Crystal record: Sc5GaAs6 (P4/mmm)

This crystal was derived from Sc5InN6 (P4/mmm; itself made from ScN by substitution) by replacing In by Ga, then replacing N by As.

Method
VASP relaxed the cell in r2SCAN, with PBE PAW potentials (Sc_sv, Ga_d, As), a 520 eV cutoff, Gaussian smearing of 0.1 eV. A copy was also relaxed with PBEsol (VASP) and the machine-learned potential PET-OMAD-S.

Computing times, on virtual CPUs of a shared Intel Xeon server
Method | k-points | One run
r2SCAN (VASP) | 9×9×2 | 3 min on 4 CPUs
PBEsol (VASP) | 9×9×2 | 3.2 min on 2 CPUs
TPSS (VASP) | 9×9×2 | 6.1 min on 16 CPUs
HSE06 (VASP) | 5×5×1 | 7.9 min on 12 CPUs
PET-OMAD-S | n/a | under 1 s on 1 CPU
One run is the wall time to compute the 12-atom cell from scratch, at fixed geometry with those k-points, plus any analysis of its bands, orbitals and charges, which differs between methods.

The density of states is a broadened average over interpolated bands, and can be 20% or more from the value at the Fermi level itself.

Structure
The crystal is tetragonal (P4/mmm). Its primitive cell in JSON:
{"lattice_angstrom": [[-3.8436, 0.0, 0.0], [0.0, -3.8436, 0.0], [0.0, 0.0, 16.7264]], "species": ["As", "As", "As", "As", "As", "As", "Sc", "Sc", "Sc", "Sc", "Sc", "Ga"], "fractional": [[0.0, 0.0, 0.8294], [0.5, 0.5, 0.0], [0.0, 0.0, 0.1706], [0.5, 0.5, 0.3356], [0.0, 0.0, 0.5], [0.5, 0.5, 0.6644], [0.0, 0.0, 0.665], [0.5, 0.5, 0.8304], [0.5, 0.5, 0.1696], [0.0, 0.0, 0.335], [0.5, 0.5, 0.5], [0.0, 0.0, 0.0]]}

Properties
Property | r2SCAN | PBEsol | PET-OMAD-S
Formation energy (eV/atom) | −1.303 | −1.136 | −1.147
Volume per atom (Å³) | 20.59 | 19.91 | 19.86
Bulk modulus (GPa) | n/a | n/a | 84
Density of states within 0.4 eV of E_F (states/eV per atom) | 0.21 | 0.25 | n/a

It has no band gap in r2SCAN, and the states at the Fermi level are mainly As p and Sc d.

Stability
At 0 K, PET-OMAD-S finds a vibration that is very soft or unstable.